Crystal record: TaWS4 (Pm)

The starting structure is that of WS2 (R3m), with 1/2 of the W replaced by Ta in one ordered arrangement.

Structure relaxed by r2SCAN+D3(BJ) in the program VASP. Relaxed separately: rev-vdW-DF2 (VASP).

Computing times, on virtual CPUs of a shared AMD EPYC server
Method | k-points | One run
r2SCAN+D3(BJ) (VASP) | 7×11×6 | not given
r2SCAN+D3(BJ) (GPAW) | 7×11×6 | 4.2 min on 8 CPUs
rev-vdW-DF2 (VASP) | 7×11×6 | not given
One run is the wall time to compute the 6-atom cell from scratch, at fixed geometry with those k-points, plus any analysis of its bands, orbitals and charges, which differs between methods.

The formation energy's elemental references include the S8 molecule. The density of states is a broadened average over interpolated bands, and can be 20% or more from the value at the Fermi level itself.

Method | Formation energy (eV/atom) | Volume per atom (Å³) | Density of states at E_F (states/eV per atom)
r2SCAN+D3(BJ) | −1.113 | 18.55 | 0.36
rev-vdW-DF2 | −1.077 | 18.46 | 0.43

It has no band gap in r2SCAN+D3(BJ), and the states at the Fermi level are mainly W d, Ta d and S p.

The crystal is monoclinic (Pm). Its primitive cell in extended XYZ format, in Å:
6
Lattice="5.6487 0 -0.0054 0 3.2512 0 -1.8883 0 6.0617" pbc="T T T"
S 1.853 0 4.518
S 3.743 0 1.512
S -0.928 1.626 4.487
S 0.964 1.626 1.546
Ta -1.862 0 6.052
W 0.916 1.626 6.047